Relaxed structures: La2Au3

In La2Au3, one Au atom in 15 (next to 6 Au and 8 La) was replaced by In or Pt. All runs used one cell of 25 atoms, in which the atoms and the lattice relaxed.

La2Au3 (I4/mmm), relaxed in r2SCAN (our DFT code):
{"group": "I4/mmm", "cell": {"a": 3.864, "c": 16.85}, "sites": [["Au", "2a", 0, 0, 0], ["Au", "4e", 0, 0, 0.2024], ["La", "4e", 0, 0, 0.3882]]}

La2Au3 (I4/mmm), relaxed in PBEsol (our DFT code):
{"group": "I4/mmm", "cell": {"a": 3.799, "c": 16.671}, "sites": [["Au", "2a", 0, 0, 0], ["Au", "4e", 0, 0, 0.2041], ["La", "4e", 0, 0, 0.389]]}

La2Au3 (I4/mmm), relaxed in N12 (VASP):
{"group": "I4/mmm", "cell": {"a": 3.817, "c": 16.861}, "sites": [["Au", "2a", 0, 0, 0], ["Au", "4e", 0, 0, 0.2047], ["La", "4e", 0, 0, 0.3894]]}

La2Au3 (I4/mmm), relaxed in r2SCAN+SOC (our DFT code):
{"group": "I4/mmm", "cell": {"a": 3.849, "c": 16.861}, "sites": [["Au", "2a", 0, 0, 0], ["Au", "4e", 0, 0, 0.2032], ["La", "4e", 0, 0, 0.3882]]}

La2Au3 (I4/mmm), relaxed in HSE06 (our DFT code):
{"group": "I4/mmm", "cell": {"a": 3.853, "c": 17.01}, "sites": [["Au", "2a", 0, 0, 0], ["Au", "4e", 0, 0, 0.2039], ["La", "4e", 0, 0, 0.388]]}

In substituting for Au (next to 6 Au and 8 La) in La2Au3 (I4/mmm), 1 in 15, relaxed in r2SCAN (our DFT code):
{"group": "I4/m", "cell": {"a": 8.697, "c": 16.868}, "sites": [["Au", "4e", 0, 0, 0.1987], ["Au", "8h", 0.1098, 0.69, 0.5], ["Au", "16i", 0.1005, 0.7028, 0.2976], ["In", "2a", 0, 0, 0], ["La", "4e", 0, 0, 0.3877], ["La", "16i", 0.1025, 0.6944, 0.1131]]}

In substituting for Au (next to 6 Au and 8 La) in La2Au3 (I4/mmm), 1 in 15, relaxed in PBEsol (our DFT code):
{"group": "I4/m", "cell": {"a": 8.542, "c": 16.699}, "sites": [["Au", "4e", 0, 0, 0.2003], ["Au", "8h", 0.113, 0.69, 0.5], ["Au", "16i", 0.1005, 0.7032, 0.2957], ["In", "2a", 0, 0, 0], ["La", "4e", 0, 0, 0.389], ["La", "16i", 0.1028, 0.6937, 0.1124]]}

In substituting for Au (next to 6 Au and 8 La) in La2Au3 (I4/mmm), 1 in 15, relaxed in N12 (VASP):
{"group": "I4/m", "cell": {"a": 8.59, "c": 16.853}, "sites": [["Au", "4e", 0, 0, 0.201], ["Au", "8h", 0.1078, 0.6944, 0.5], ["Au", "16i", 0.1008, 0.702, 0.2953], ["In", "2a", 0, 0, 0], ["La", "4e", 0, 0, 0.3892], ["La", "16i", 0.1025, 0.6944, 0.1117]]}

In substituting for Au (next to 6 Au and 8 La) in La2Au3 (I4/mmm), 1 in 15, relaxed in HSE06 (our DFT code):
{"group": "I4/m", "cell": {"a": 8.681, "c": 16.973}, "sites": [["Au", "4e", 0, 0, 0.2004], ["Au", "8h", 0.1098, 0.6856, 0.5], ["Au", "16i", 0.0997, 0.702, 0.2962], ["In", "2a", 0, 0, 0], ["La", "4e", 0, 0, 0.3876], ["La", "16i", 0.1031, 0.6949, 0.1129]]}

Pt substituting for Au (next to 6 Au and 8 La) in La2Au3 (I4/mmm), 1 in 15, relaxed in r2SCAN (our DFT code):
{"group": "I4/m", "cell": {"a": 8.607, "c": 16.807}, "sites": [["Au", "4e", 0, 0, 0.2051], ["Au", "8h", 0.0918, 0.7014, 0.5], ["Au", "16i", 0.0993, 0.6982, 0.2974], ["La", "4e", 0, 0, 0.3884], ["La", "16i", 0.0983, 0.7045, 0.1099], ["Pt", "2a", 0, 0, 0]]}

Pt substituting for Au (next to 6 Au and 8 La) in La2Au3 (I4/mmm), 1 in 15, relaxed in PBEsol (our DFT code):
{"group": "I4/m", "cell": {"a": 8.46, "c": 16.637}, "sites": [["Au", "4e", 0, 0, 0.2069], ["Au", "8h", 0.0923, 0.7016, 0.5], ["Au", "16i", 0.0993, 0.6983, 0.2956], ["La", "4e", 0, 0, 0.389], ["La", "16i", 0.0984, 0.7047, 0.1093], ["Pt", "2a", 0, 0, 0]]}

Pt substituting for Au (next to 6 Au and 8 La) in La2Au3 (I4/mmm), 1 in 15, relaxed in N12 (VASP):
{"group": "I4/m", "cell": {"a": 8.496, "c": 16.826}, "sites": [["Au", "4e", 0, 0, 0.2077], ["Au", "8h", 0.0946, 0.7004, 0.5], ["Au", "16i", 0.0989, 0.6986, 0.2951], ["La", "4e", 0, 0, 0.3899], ["La", "16i", 0.0984, 0.7052, 0.1087], ["Pt", "2a", 0, 0, 0]]}

Pt substituting for Au (next to 6 Au and 8 La) in La2Au3 (I4/mmm), 1 in 15, relaxed in r2SCAN+SOC (our DFT code):
{"group": "I4/m", "cell": {"a": 8.576, "c": 16.81}, "sites": [["Au", "4e", 0, 0, 0.2057], ["Au", "8h", 0.0923, 0.701, 0.5], ["Au", "16i", 0.0993, 0.6984, 0.2967], ["La", "4e", 0, 0, 0.3884], ["La", "16i", 0.0984, 0.7042, 0.1101], ["Pt", "2a", 0, 0, 0]]}

Pt substituting for Au (next to 6 Au and 8 La) in La2Au3 (I4/mmm), 1 in 15, relaxed in HSE06 (our DFT code):
{"group": "I4/m", "cell": {"a": 8.591, "c": 16.913}, "sites": [["Au", "4e", 0, 0, 0.2063], ["Au", "8h", 0.0918, 0.7013, 0.5], ["Au", "16i", 0.0995, 0.6984, 0.296], ["La", "4e", 0, 0, 0.3882], ["La", "16i", 0.0982, 0.7043, 0.11], ["Pt", "2a", 0, 0, 0]]}
